Relaxed structures: MgLaGa

One point defect at a time was put into MgLaGa: Mg vacancy; La-on-Ga antisite (next to 6 La and 3 Mg); La vacancy. The perfect cell has 27 atoms. Its lattice was held, and the atoms relaxed.

MgLaGa (P31m), relaxed in r2SCAN:
{"group": "P31m", "cell": {"a": 7.581, "c": 4.633}, "sites": [["Ga", "1a", 0, 0, 0], ["Ga", "2b", "1/3", "2/3", 0.5001], ["La", "3c", 0, 0.5766, 0], ["Mg", "3c", 0, 0.241, 0.5]]}

A neutral Mg vacancy in MgLaGa (P31m), 27-atom cell, relaxed in r2SCAN:
26
Lattice="-3.7904 6.5651 4.6332 -3.7904 -6.5651 4.6332 7.5807 0 4.6332" pbc="T T T"
Mg -0.868 -1.537 2.316
Mg 1.765 -0.017 2.316
La 1.595 -2.763 4.643
La -3.135 0.052 4.591
La 1.522 2.741 4.591
La -2.17 3.759 4.561
La -2.214 -3.804 4.656
Ga 0.028 -0.049 4.693
La 4.401 0.016 4.656
Ga -3.72 -2.025 6.928
Mg -0.905 1.568 6.945
Ga -3.786 2.189 6.937
Ga 3.613 2.209 6.928
Ga -0.003 4.373 6.937
Ga -0.006 -4.387 6.978
Ga 3.802 -2.188 6.978
Mg -0.877 -1.587 6.978
Mg 1.813 -0.033 6.978
La 1.644 -2.847 9.334
La -3.21 0.034 9.282
Ga 0.013 -0.023 9.277
La 1.576 2.797 9.282
Mg -0.921 -1.59 11.553
Mg 1.837 0.003 11.553
Mg -0.903 1.564 11.603
Ga 0.028 -0.048 13.836

A neutral Mg vacancy in MgLaGa (P31m), 27-atom cell, relaxed in PBEsol:
26
Lattice="-3.7401 6.4781 4.5819 -3.7401 -6.4781 4.5819 7.4802 0 4.5819" pbc="T T T"
Mg -0.876 -1.509 2.288
Mg 1.745 0.004 2.288
La -3.105 0.046 4.55
La 1.513 2.712 4.55
La -2.136 3.699 4.517
La -2.18 -3.747 4.597
La 1.573 -2.724 4.585
Ga 0.019 -0.033 4.632
La 4.335 0.014 4.597
Ga -0.001 -4.327 6.899
Ga 3.747 -2.163 6.899
Ga -3.678 -2.035 6.857
Mg -0.868 -1.578 6.901
Mg 1.801 -0.037 6.901
Mg -0.899 1.557 6.874
Ga -3.74 2.169 6.862
Ga 3.601 2.167 6.857
Ga -0.009 4.323 6.862
La 1.631 -2.825 9.232
La -3.174 0.032 9.174
Ga 0.015 -0.025 9.17
La 1.559 2.765 9.174
Mg -0.912 -1.576 11.427
Mg 1.821 0.002 11.427
Mg -0.897 1.553 11.463
Ga 0.021 -0.036 13.692

A neutral La-on-Ga antisite (next to 6 La and 3 Mg) in MgLaGa (P31m), 27-atom cell, relaxed in r2SCAN:
{"group": "R3", "cell": {"a": 13.13, "c": 13.9}, "sites": [["Ga", "3a", 0, 0, 0.5003], ["Ga", "3a", 0, 0, 0.8416], ["Ga", "9b", 0.0015, 0.3346, 0.1686], ["Ga", "9b", 0.0084, 0.6688, 0.3347], ["La", "3a", 0, 0, 0.1229], ["La", "9b", 0.049, 0.1881, 0.6695], ["La", "9b", 0.0554, 0.1956, 0.3337], ["La", "9b", 0.0606, 0.2058, 0.9992], ["Mg", "9b", 0.1484, 0.7511, 0.8331], ["Mg", "9b", 0.1596, 0.746, 0.1671], ["Mg", "9b", 0.1639, 0.7485, 0.5059]]}

A neutral La-on-Ga antisite (next to 6 La and 3 Mg) in MgLaGa (P31m), 27-atom cell, relaxed in PBEsol:
{"group": "R3", "cell": {"a": 12.956, "c": 13.746}, "sites": [["Ga", "3a", 0, 0, 0.5003], ["Ga", "3a", 0, 0, 0.8412], ["Ga", "9b", 0.0002, 0.3316, 0.5015], ["Ga", "9b", 0.008, 0.6686, 0.3346], ["La", "3a", 0, 0, 0.1255], ["La", "9b", 0.0484, 0.1874, 0.6693], ["La", "9b", 0.0545, 0.1949, 0.3329], ["La", "9b", 0.0594, 0.2043, 0.0004], ["Mg", "9b", 0.1499, 0.7527, 0.8334], ["Mg", "9b", 0.1605, 0.7462, 0.1664], ["Mg", "9b", 0.1647, 0.7494, 0.5058]]}

A neutral La vacancy in MgLaGa (P31m), 27-atom cell, relaxed in r2SCAN:
26
Lattice="-3.7904 6.5651 4.6332 -3.7904 -6.5651 4.6332 7.5807 0 4.6332" pbc="T T T"
Mg -0.962 1.666 2.198
Mg -0.895 -1.547 2.291
Mg 1.788 0.002 2.291
La -2.245 -3.734 4.623
La 1.601 -2.773 4.633
La -3.247 -0.078 4.647
Ga -0.01 0.018 4.632
La 4.356 0.078 4.623
La 1.691 2.773 4.647
La -2.161 3.743 4.608
Ga -0.054 -4.408 6.835
Ga 3.845 -2.157 6.835
Mg 2.827 -4.896 7.035
Mg -0.853 -1.607 7.004
Mg 1.819 -0.065 7.004
Mg -0.897 1.553 6.963
Ga -3.789 2.19 6.957
Ga -0.002 4.376 6.957
Ga -3.724 -2.192 7.065
Ga 3.761 2.129 7.065
La -3.202 -0.008 9.27
Ga -0.005 0.009 9.293
La 1.608 2.769 9.27
Mg -0.885 -1.577 11.562
Mg 1.808 -0.022 11.562
Ga 0.015 -0.026 13.877
